Relaxed structures: In2O3

Shear strain was applied to In2O3 between [010] and [100]. The strain is the decrease of the right angle between them, in hundredths of a radian. Only the atoms relaxed in the strained cells.

In2O3 (Pbcn), +2.25% shear strain between [010] and [100], relaxed in PBE (VASP):
{"group": "P2_1/c", "cell": {"a": 5.594, "b": 5.685, "c": 9.729, "beta": 123.8}, "sites": [["In", "4e", 0.1331, 0.0283, 0.8848], ["In", "4e", 0.3609, 0.028, 0.6138], ["O", "4e", 0.0414, 0.7495, 0.9996], ["O", "4e", 0.2399, 0.1038, 0.349], ["O", "4e", 0.4601, 0.6046, 0.3496]]}

In2O3 (Pbcn), +4.5% shear strain between [010] and [100], relaxed in PBE (VASP):
{"group": "P2_1/c", "cell": {"a": 5.595, "b": 5.685, "c": 9.626, "beta": 122.92}, "sites": [["In", "4e", 0.133, 0.0284, 0.884], ["In", "4e", 0.3596, 0.028, 0.6132], ["O", "4e", 0.041, 0.7489, 0.9992], ["O", "4e", 0.2404, 0.1036, 0.3486], ["O", "4e", 0.4608, 0.6053, 0.3498]]}

In2O3 (Pbcn), +6.75% shear strain between [010] and [100], relaxed in PBE (VASP):
{"group": "P2_1/c", "cell": {"a": 5.596, "b": 5.685, "c": 9.522, "beta": 122.03}, "sites": [["In", "4e", 0.1328, 0.0286, 0.8831], ["In", "4e", 0.3584, 0.0279, 0.6125], ["O", "4e", 0.0408, 0.7484, 0.9988], ["O", "4e", 0.241, 0.1035, 0.3482], ["O", "4e", 0.4612, 0.606, 0.3499]]}
